Relaxed structures: La2FeCoO6

In La2FeCoO6, one Co atom in 4 was replaced by Ge, Sn or Pb. All runs used one cell of 40 atoms, in which the atoms and the lattice relaxed.

La2FeCoO6 (R-3), spin-polarized, relaxed in r2SCAN+rVV10:
{"group": "R-3", "cell": {"a": 5.469, "c": 13.154}, "sites": [["Co", "3a", 0, 0, 0], ["Fe", "3b", 0, 0, 0.5], ["La", "6c", 0, 0, 0.2492], ["O", "18f", 0.006, 0.5565, 0.749]]}

Ge substituting for Co in La2FeCoO6 (R-3), 1 in 4, spin-polarized, relaxed in r2SCAN:
{"group": "R-3", "cell": {"a": 11.017, "c": 13.25}, "sites": [["Co", "9e", 0, 0.5, 0], ["Fe", "3b", 0, 0, 0.5], ["Fe", "9d", 0, 0.5, 0.5], ["Ge", "3a", 0, 0, 0], ["La", "6c", 0, 0, 0.2525], ["La", "18f", 0.0045, 0.5011, 0.248], ["O", "18f", 0.0024, 0.7805, 0.2509], ["O", "18f", 0.0027, 0.2804, 0.2508], ["O", "18f", 0.0487, 0.8895, 0.9191], ["O", "18f", 0.0575, 0.1697, 0.4158]]}

Ge substituting for Co in La2FeCoO6 (R-3), 1 in 4, spin-polarized, relaxed in PBEsol:
{"group": "R-3", "cell": {"a": 10.932, "c": 13.114}, "sites": [["Co", "9e", 0, 0.5, 0], ["Fe", "3b", 0, 0, 0.5], ["Fe", "9d", 0, 0.5, 0.5], ["Ge", "3a", 0, 0, 0], ["La", "6c", 0, 0, 0.251], ["La", "18f", 0.0077, 0.502, 0.2489], ["O", "18f", 0.0013, 0.7231, 0.7455], ["O", "18f", 0.0045, 0.7801, 0.2484], ["O", "18f", 0.0438, 0.8849, 0.918], ["O", "18f", 0.0631, 0.1697, 0.4161]]}

Ge substituting for Co in La2FeCoO6 (R-3), 1 in 4, spin-polarized, relaxed in r2SCAN+rVV10:
{"group": "R-3", "cell": {"a": 10.981, "c": 13.204}, "sites": [["Co", "9e", 0, 0.5, 0], ["Fe", "3b", 0, 0, 0.5], ["Fe", "9d", 0, 0.5, 0.5], ["Ge", "3a", 0, 0, 0], ["La", "6c", 0, 0, 0.2521], ["La", "18f", 0.0051, 0.5015, 0.2483], ["O", "18f", 0.0019, 0.2794, 0.2516], ["O", "18f", 0.0029, 0.78, 0.2506], ["O", "18f", 0.0488, 0.8896, 0.9189], ["O", "18f", 0.059, 0.1698, 0.4158]]}

Sn substituting for Co in La2FeCoO6 (R-3), 1 in 4, spin-polarized, relaxed in r2SCAN:
{"group": "R-3", "cell": {"a": 11.097, "c": 13.367}, "sites": [["Co", "9e", 0, 0.5, 0], ["Fe", "3b", 0, 0, 0.5], ["Fe", "9d", 0, 0.5, 0.5], ["La", "6c", 0, 0, 0.2527], ["La", "18f", 0.0132, 0.5033, 0.2491], ["O", "18f", 0.0059, 0.7221, 0.7398], ["O", "18f", 0.0088, 0.786, 0.2454], ["O", "18f", 0.039, 0.873, 0.9138], ["O", "18f", 0.0663, 0.17, 0.4164], ["Sn", "3a", 0, 0, 0]]}

Sn substituting for Co in La2FeCoO6 (R-3), 1 in 4, spin-polarized, relaxed in PBEsol:
{"group": "R-3", "cell": {"a": 11.002, "c": 13.242}, "sites": [["Co", "9e", 0, 0.5, 0], ["Fe", "3b", 0, 0, 0.5], ["Fe", "9d", 0, 0.5, 0.5], ["La", "6c", 0, 0, 0.2512], ["La", "18f", 0.0158, 0.5028, 0.25], ["O", "18f", 0.0098, 0.7266, 0.7359], ["O", "18f", 0.0111, 0.7851, 0.2429], ["O", "18f", 0.0354, 0.8699, 0.912], ["O", "18f", 0.0727, 0.1699, 0.4164], ["Sn", "3a", 0, 0, 0]]}

Sn substituting for Co in La2FeCoO6 (R-3), 1 in 4, spin-polarized, relaxed in r2SCAN+rVV10:
{"group": "R-3", "cell": {"a": 11.061, "c": 13.32}, "sites": [["Co", "9e", 0, 0.5, 0], ["Fe", "3b", 0, 0, 0.5], ["Fe", "9d", 0, 0.5, 0.5], ["La", "6c", 0, 0, 0.2527], ["La", "18f", 0.0134, 0.5034, 0.2492], ["O", "18f", 0.006, 0.7228, 0.7396], ["O", "18f", 0.0092, 0.7854, 0.2451], ["O", "18f", 0.0393, 0.8732, 0.9138], ["O", "18f", 0.0674, 0.1699, 0.4163], ["Sn", "3a", 0, 0, 0]]}

Pb substituting for Co in La2FeCoO6 (R-3), 1 in 4, spin-polarized, relaxed in r2SCAN:
{"group": "R-3", "cell": {"a": 11.149, "c": 13.452}, "sites": [["Co", "9e", 0, 0.5, 0], ["Fe", "3b", 0, 0, 0.5], ["Fe", "9d", 0, 0.5, 0.5], ["La", "6c", 0, 0, 0.252], ["La", "18f", 0.0164, 0.5031, 0.2499], ["O", "18f", 0.0101, 0.7238, 0.7338], ["O", "18f", 0.0137, 0.7902, 0.2417], ["O", "18f", 0.0365, 0.8625, 0.9092], ["O", "18f", 0.0714, 0.1699, 0.4166], ["Pb", "3a", 0, 0, 0]]}

Pb substituting for Co in La2FeCoO6 (R-3), 1 in 4, spin-polarized, relaxed in PBEsol:
{"group": "R-3", "cell": {"a": 11.055, "c": 13.318}, "sites": [["Co", "9e", 0, 0.5, 0], ["Fe", "3b", 0, 0, 0.5], ["Fe", "9d", 0, 0.5, 0.5], ["La", "6c", 0, 0, 0.2517], ["La", "18f", 0.0184, 0.5024, 0.2501], ["O", "18f", 0.0123, 0.7268, 0.7318], ["O", "18f", 0.0146, 0.7891, 0.2406], ["O", "18f", 0.0348, 0.8607, 0.9072], ["O", "18f", 0.0749, 0.1697, 0.4165], ["Pb", "3a", 0, 0, 0]]}

Pb substituting for Co in La2FeCoO6 (R-3), 1 in 4, spin-polarized, relaxed in r2SCAN+rVV10 (doubtful):
{"group": "R-3", "cell": {"a": 11.206, "c": 13.448}, "sites": [["Co", "9e", 0, 0.5, 0], ["Fe", "3b", 0, 0, 0.5], ["Fe", "9d", 0, 0.5, 0.5], ["La", "6c", 0, 0, 0.2502], ["La", "18f", 0.0171, 0.4994, 0.2511], ["O", "18f", 0.0067, 0.7868, 0.2395], ["O", "18f", 0.0184, 0.7281, 0.7351], ["O", "18f", 0.0291, 0.8609, 0.9098], ["O", "18f", 0.0695, 0.166, 0.4183], ["Pb", "3a", 0, 0, 0]]}
